Relaxed structures: Pt2ZnGa2

Films of Pt2ZnGa2 with (100) faces were cut to different thicknesses. Each has the bulk's composition, and bare surfaces. Indices refer to the conventional cell of the ordered crystal (P4/mbm). The in-plane lattice was held at the bulk's, and all atoms relaxed.

Pt2ZnGa2 (P4/mbm), relaxed in PBEsol:
{"group": "P4/mbm", "cell": {"a": 6.943, "c": 3.199}, "sites": [["Ga", "4h", 0.1483, 0.3517, 0.5], ["Pt", "4g", 0.1515, 0.6515, 0], ["Zn", "2a", 0, 0, 0]]}

The (100) surface of Pt2ZnGa2 (P4/mbm), 3.5 Å film, relaxed in r2SCAN:
5
Lattice="6.9592 0 0 0 3.2242 0 0 0 15.1039" pbc="T T F"
Ga 0.743 1.612 6.392
Pt 5.736 0 6.813
Zn 3.48 0 7.552
Pt 1.223 0 8.291
Ga 6.216 1.612 8.712

The (100) surface of Pt2ZnGa2 (P4/mbm), 3.5 Å film, relaxed in PBEsol:
5
Lattice="6.9433 0 0 0 3.1985 0 0 0 15.1039" pbc="T T F"
Ga 0.749 1.599 6.39
Pt 5.728 0 6.802
Zn 3.472 0 7.552
Pt 1.215 0 8.302
Ga 6.194 1.599 8.714

The (100) surface of Pt2ZnGa2 (P4/mbm), 6.9 Å film, relaxed in r2SCAN:
10
Lattice="6.9592 0 0 0 3.2242 0 0 0 18.5755" pbc="T T F"
Ga 0.755 1.612 6.322
Pt 5.809 0 6.842
Zn 3.395 0 6.98
Pt 1.314 0 8.353
Ga 6.125 1.612 8.775
Ga 2.645 1.612 9.801
Pt 4.794 0 10.222
Zn 6.875 0 11.596
Pt 2.33 0 11.734
Ga 4.234 1.612 12.253

The (100) surface of Pt2ZnGa2 (P4/mbm), 6.9 Å film, relaxed in PBEsol:
10
Lattice="6.9433 0 0 0 3.1985 0 0 0 18.5755" pbc="T T F"
Ga 0.782 1.599 6.331
Pt 5.804 0 6.824
Zn 3.407 0 7.113
Pt 1.267 0 8.391
Ga 6.098 1.599 8.769
Ga 2.626 1.599 9.807
Pt 4.739 0 10.184
Zn 6.879 0 11.462
Pt 2.332 0 11.751
Ga 4.254 1.599 12.245

The (100) surface of Pt2ZnGa2 (P4/mbm), 10.4 Å film, relaxed in r2SCAN:
15
Lattice="6.9592 0 0 0 3.2242 0 0 0 22.0472" pbc="T T F"
Ga 0.712 1.612 6.38
Pt 5.634 0 6.746
Zn 3.137 0 6.856
Pt 1.08 0 8.535
Ga 5.861 1.612 8.633
Ga 2.56 1.612 9.807
Pt 4.591 0 10.132
Zn 0 0 11.024
Pt 2.368 0 11.915
Ga 4.4 1.612 12.24
Ga 1.098 1.612 13.415
Pt 5.879 0 13.512
Zn 3.822 0 15.191
Pt 1.325 0 15.302
Ga 6.247 1.612 15.667

The (100) surface of Pt2ZnGa2 (P4/mbm), 10.4 Å film, relaxed in PBEsol:
15
Lattice="6.9433 0 0 0 3.1985 0 0 0 22.0472" pbc="T T F"
Ga 0.728 1.599 6.372
Pt 5.652 0 6.754
Zn 3.183 0 6.99
Pt 1.071 0 8.533
Ga 5.865 1.599 8.655
Ga 2.54 1.599 9.814
Pt 4.569 0 10.129
Zn 0 0 11.024
Pt 2.375 0 11.918
Ga 4.404 1.599 12.233
Ga 1.079 1.599 13.392
Pt 5.873 0 13.514
Zn 3.761 0 15.057
Pt 1.292 0 15.294
Ga 6.216 1.599 15.676

The (100) surface of Pt2ZnGa2 (P4/mbm), 13.9 Å film, relaxed in r2SCAN:
20
Lattice="6.9592 0 0 0 3.2242 0 0 0 25.5188" pbc="T T F"
Ga 0.844 1.612 6.398
Pt 5.754 0 6.711
Zn 3.257 0 6.939
Pt 1.162 0 8.574
Ga 5.953 1.612 8.599
Ga 2.597 1.612 9.883
Pt 4.642 0 10.075
Zn 0.094 0 11
Pt 2.469 0 12.041
Ga 4.544 1.612 12.114
Ga 1.065 1.612 13.405
Pt 5.948 0 13.478
Zn 3.574 0 14.518
Pt 1.163 0 15.444
Ga 6.077 1.612 15.636
Pt 4.642 0 16.945
Ga 2.473 1.612 16.92
Zn 6.737 0 18.58
Pt 2.274 0 18.808
Ga 4.323 1.612 19.12

The (100) surface of Pt2ZnGa2 (P4/mbm), 13.9 Å film, relaxed in PBEsol:
20
Lattice="6.9433 0 0 0 3.1985 0 0 0 25.5188" pbc="T T F"
Ga 0.861 1.599 6.407
Pt 5.779 0 6.708
Zn 3.336 0 7.178
Pt 1.137 0 8.576
Ga 5.934 1.599 8.617
Ga 2.544 1.599 9.915
Pt 4.591 0 10.059
Zn 0.069 0 11.004
Pt 2.46 0 12.046
Ga 4.535 1.599 12.107
Ga 1.063 1.599 13.412
Pt 5.932 0 13.473
Zn 3.541 0 14.515
Pt 1.119 0 15.46
Ga 6.015 1.599 15.604
Pt 4.608 0 16.943
Ga 2.462 1.599 16.902
Zn 6.808 0 18.34
Pt 2.308 0 18.811
Ga 4.332 1.599 19.112
